Relaxed structures: CsLaO2

In CsLaO2, every Cs atom was replaced by Na or Rb. Each began in the structure of CsLaO2, and the atoms and the lattice relaxed within its symmetry.

CsLaO2 (R3m), relaxed in PBEsol (VASP):
{"group": "R3m", "cell": {"a": 3.723, "c": 20.6}, "sites": [["Cs", "3a", 0, 0, 0.9994], ["La", "3a", 0, 0, 0.8301], ["O", "3a", 0, 0, 0.2186], ["O", "3a", 0, 0, 0.438]]}

CsLaO2 (R3m), relaxed in LDA (Quantum ESPRESSO):
{"group": "R3m", "cell": {"a": 3.689, "c": 20.264}, "sites": [["Cs", "3a", 0, 0, 0.9989], ["La", "3a", 0, 0, 0.8302], ["O", "3a", 0, 0, 0.2196], ["O", "3a", 0, 0, 0.4374]]}

CsLaO2 (R3m), relaxed in revTPSS (VASP):
{"group": "R3m", "cell": {"a": 3.753, "c": 20.834}, "sites": [["Cs", "3a", 0, 0, 0.0007], ["La", "3a", 0, 0, 0.17], ["O", "3a", 0, 0, 0.5619], ["O", "3a", 0, 0, 0.7813]]}

NaLaO2 (R3m), unstable to distortion according to a learned potential, relaxed in PBEsol (VASP):
{"group": "R3m", "cell": {"a": 3.61, "c": 17.814}, "sites": [["La", "3a", 0, 0, 0.1713], ["Na", "3a", 0, 0, 0.9945], ["O", "3a", 0, 0, 0.5763], ["O", "3a", 0, 0, 0.7717]]}

RbLaO2 (R3m), relaxed in PBEsol (VASP):
{"group": "R3m", "cell": {"a": 3.689, "c": 19.762}, "sites": [["La", "3a", 0, 0, 0.1703], ["O", "3a", 0, 0, 0.5654], ["O", "3a", 0, 0, 0.778], ["Rb", "3a", 0, 0, 0.0002]]}

RbLaO2 (R3m), relaxed in LDA (Quantum ESPRESSO):
{"group": "R3m", "cell": {"a": 3.658, "c": 19.4}, "sites": [["La", "3a", 0, 0, 0.8298], ["O", "3a", 0, 0, 0.2232], ["O", "3a", 0, 0, 0.4338], ["Rb", "3a", 0, 0, 0.9993]]}

RbLaO2 (R3m), relaxed in revTPSS (VASP):
{"group": "R3m", "cell": {"a": 3.717, "c": 20.005}, "sites": [["La", "3a", 0, 0, 0.1703], ["O", "3a", 0, 0, 0.5653], ["O", "3a", 0, 0, 0.778], ["Rb", "3a", 0, 0, 0.0003]]}

RbLaO2 (R3m), held on the lattice of CsLaO2, relaxed in r2SCAN (VASP):
{"group": "R3m", "cell": {"a": 3.754, "c": 20.905}, "sites": [["La", "3a", 0, 0, 0.1703], ["O", "3a", 0, 0, 0.5641], ["O", "3a", 0, 0, 0.781], ["Rb", "3a", 0, 0, 0.9985]]}

RbLaO2 (R3m), held on the lattice of CsLaO2, relaxed in PBEsol (VASP):
{"group": "R3m", "cell": {"a": 3.723, "c": 20.6}, "sites": [["La", "3a", 0, 0, 0.1703], ["O", "3a", 0, 0, 0.5643], ["O", "3a", 0, 0, 0.7809], ["Rb", "3a", 0, 0, 0.9984]]}
